Relaxed structures: Ga3PAsSb

In Ga3PAsSb, every Ga atom was replaced by Al or In. Each began in the structure of Ga3PAsSb, and the atoms and the lattice relaxed within its symmetry.

Ga3PAsSb (Imm2), relaxed in PBEsol (VASP):
{"group": "Imm2", "cell": {"a": 4.06, "b": 4.061, "c": 17.175}, "sites": [["As", "2a", 0, 0, 0.2561], ["Ga", "2b", 0, 0.5, 0.3372], ["Ga", "2b", 0, 0.5, 0.6749], ["Ga", "2b", 0, 0.5, 0.9878], ["P", "2a", 0, 0, 0.9125], ["Sb", "2a", 0, 0, 0.5815]]}

Ga3PAsSb (Imm2), relaxed in PBE (GPAW):
{"group": "Imm2", "cell": {"a": 4.134, "b": 4.134, "c": 17.486}, "sites": [["As", "2a", 0, 0, 0.2557], ["Ga", "2b", 0, 0.5, 0.337], ["Ga", "2b", 0, 0.5, 0.6743], ["Ga", "2b", 0, 0.5, 0.9887], ["P", "2a", 0, 0, 0.9127], ["Sb", "2a", 0, 0, 0.5815]]}

Ga3PAsSb (Imm2), relaxed in revPBE+D3(BJ) (SIESTA):
{"group": "Imm2", "cell": {"a": 4.079, "b": 4.08, "c": 17.255}, "sites": [["As", "2a", 0, 0, 0.2563], ["Ga", "2b", 0, 0.5, 0.3376], ["Ga", "2b", 0, 0.5, 0.6748], ["Ga", "2b", 0, 0.5, 0.9876], ["P", "2a", 0, 0, 0.9125], ["Sb", "2a", 0, 0, 0.5812]]}

In3PAsSb (Imm2), relaxed in revPBE+D3(BJ) (SIESTA):
{"group": "Imm2", "cell": {"a": 4.378, "b": 4.378, "c": 18.491}, "sites": [["As", "2a", 0, 0, 0.256], ["In", "2b", 0, 0.5, 0.3372], ["In", "2b", 0, 0.5, 0.6745], ["In", "2b", 0, 0.5, 0.9883], ["P", "2a", 0, 0, 0.9126], ["Sb", "2a", 0, 0, 0.5813]]}

Al3PAsSb (Imm2), held on the lattice of Ga3PAsSb, relaxed in PBEsol (VASP):
{"group": "Imm2", "cell": {"a": 4.06, "b": 4.061, "c": 17.175}, "sites": [["Al", "2a", 0, 0, 0.3373], ["Al", "2a", 0, 0, 0.6759], ["Al", "2a", 0, 0, 0.9867], ["As", "2b", 0, 0.5, 0.2568], ["P", "2b", 0, 0.5, 0.9118], ["Sb", "2b", 0, 0.5, 0.5814]]}

Al3PAsSb (Imm2), held on the lattice of Ga3PAsSb, relaxed in PBE (GPAW):
{"group": "Imm2", "cell": {"a": 4.134, "b": 4.134, "c": 17.486}, "sites": [["Al", "2b", 0, 0.5, 0.3373], ["Al", "2b", 0, 0.5, 0.6753], ["Al", "2b", 0, 0.5, 0.9873], ["As", "2a", 0, 0, 0.2565], ["P", "2a", 0, 0, 0.9121], ["Sb", "2a", 0, 0, 0.5814]]}

Al3PAsSb (Imm2), held on the lattice of Ga3PAsSb, relaxed in r2SCAN (VASP):
{"group": "Imm2", "cell": {"a": 4.069, "b": 4.07, "c": 17.23}, "sites": [["Al", "2a", 0, 0, 0.3371], ["Al", "2a", 0, 0, 0.676], ["Al", "2a", 0, 0, 0.9869], ["As", "2b", 0, 0.5, 0.2567], ["P", "2b", 0, 0.5, 0.9118], ["Sb", "2b", 0, 0.5, 0.5815]]}
